Relaxed structures: Ga2PSb

In Ga2PSb, one Ga atom in 16 (next to 1 P and 3 Sb) was replaced by Si, Ge or Hg. All runs used one cell of 32 atoms, in which the atoms and the lattice relaxed.

Si substituting for Ga (next to 1 P and 3 Sb) in Ga2PSb (R3m), 1 in 16, relaxed in PBEsol (VASP):
{"group": "R3m", "cell": {"a": 8.198, "c": 40.104}, "sites": [["Ga", "3a", 0, 0, 0.0004], ["Ga", "3a", 0, 0, 0.4997], ["Ga", "3a", 0, 0, 0.7424], ["Ga", "9b", 0.0046, 0.5023, 0.2585], ["Ga", "9b", 0.1668, 0.3336, 0.0753], ["Ga", "9b", 0.168, 0.3359, 0.3332], ["Ga", "9b", 0.1682, 0.3364, 0.8332], ["P", "3a", 0, 0, 0.0592], ["P", "3a", 0, 0, 0.3149], ["P", "9b", 0.0011, 0.5006, 0.0589], ["P", "9b", 0.1667, 0.3335, 0.65], ["Sb", "3a", 0, 0, 0.5652], ["Sb", "3a", 0, 0, 0.8095], ["Sb", "9b", 0.1668, 0.3337, 0.8995], ["Sb", "9b", 0.167, 0.334, 0.1415], ["Si", "3a", 0, 0, 0.258]]}

Ge substituting for Ga (next to 1 P and 3 Sb) in Ga2PSb (R3m), 1 in 16, relaxed in PBEsol (VASP):
{"group": "R3m", "cell": {"a": 8.211, "c": 40.113}, "sites": [["Ga", "3a", 0, 0, 0.0002], ["Ga", "3a", 0, 0, 0.4999], ["Ga", "3a", 0, 0, 0.742], ["Ga", "9b", 0.0049, 0.5025, 0.2588], ["Ga", "9b", 0.1667, 0.3334, 0.0754], ["Ga", "9b", 0.1672, 0.3344, 0.833], ["Ga", "9b", 0.1676, 0.3353, 0.3334], ["Ge", "3a", 0, 0, 0.2569], ["P", "3a", 0, 0, 0.0592], ["P", "3a", 0, 0, 0.316], ["P", "9b", 0.0001, 0.5, 0.3169], ["P", "9b", 0.0011, 0.5005, 0.059], ["Sb", "3a", 0, 0, 0.5654], ["Sb", "3a", 0, 0, 0.8086], ["Sb", "9b", 0.0081, 0.5041, 0.5656], ["Sb", "9b", 0.167, 0.3339, 0.1418]]}

Hg substituting for Ga (next to 1 P and 3 Sb) in Ga2PSb (R3m), 1 in 16, spin-polarized, relaxed in PBEsol (VASP):
{"group": "R3m", "cell": {"a": 8.161, "c": 40.602}, "sites": [["Ga", "3a", 0, 0, 0.0001], ["Ga", "3a", 0, 0, 0.5004], ["Ga", "3a", 0, 0, 0.7426], ["Ga", "9b", 0.0023, 0.5012, 0.4994], ["Ga", "9b", 0.1668, 0.3335, 0.5915], ["Ga", "9b", 0.1668, 0.3336, 0.0756], ["Ga", "9b", 0.167, 0.3341, 0.3344], ["Hg", "3a", 0, 0, 0.261], ["P", "3a", 0, 0, 0.0588], ["P", "3a", 0, 0, 0.3208], ["P", "9b", 0.1667, 0.3334, 0.6494], ["P", "9b", 0.1679, 0.3358, 0.3927], ["Sb", "3a", 0, 0, 0.5653], ["Sb", "3a", 0, 0, 0.8072], ["Sb", "9b", 0.0082, 0.5041, 0.5635], ["Sb", "9b", 0.167, 0.334, 0.1414]]}
